Relaxed structures: TiNiCd

The amount of Au in TiNiCd was varied, by putting it in place of one Ni atom (next to 3 Cd, 2 Ni and 6 Ti) in cells of 27 and 18 atoms. In each cell the atoms and the lattice relaxed.

Au substituting for Ni (next to 3 Cd, 2 Ni and 6 Ti) in TiNiCd (P-62m), 11.1% Au, relaxed in PBEsol:
{"group": "P-6", "cell": {"a": 7.504, "c": 8.379}, "sites": [["Au", "1a", 0, 0, 0], ["Cd", "3j", 0.3871, 0.0485, 0], ["Cd", "6l", 0.3686, 0.0391, 0.3346], ["Ni", "1c", "1/3", "2/3", 0], ["Ni", "1f", "2/3", "1/3", 0.5], ["Ni", "2g", 0, 0, 0.3394], ["Ni", "2h", "1/3", "2/3", 0.3357], ["Ni", "2i", "2/3", "1/3", 0.1796], ["Ti", "3k", 0.0408, 0.7049, 0.5], ["Ti", "6l", 0.05, 0.7049, 0.1723]]}

Au substituting for Ni (next to 3 Cd, 2 Ni and 6 Ti) in TiNiCd (P-62m), 16.7% Au, relaxed in PBEsol:
{"group": "P-6", "cell": {"a": 7.531, "c": 5.59}, "sites": [["Au", "1e", "2/3", "1/3", 0], ["Cd", "3j", 0.0052, 0.7194, 0], ["Cd", "3k", 0.3014, 0.2952, 0.5], ["Ni", "1c", "1/3", "2/3", 0], ["Ni", "1d", "1/3", "2/3", 0.5], ["Ni", "1f", "2/3", "1/3", 0.5], ["Ni", "2g", 0, 0, 0.268], ["Ti", "6l", 0.0116, 0.381, 0.2561]]}
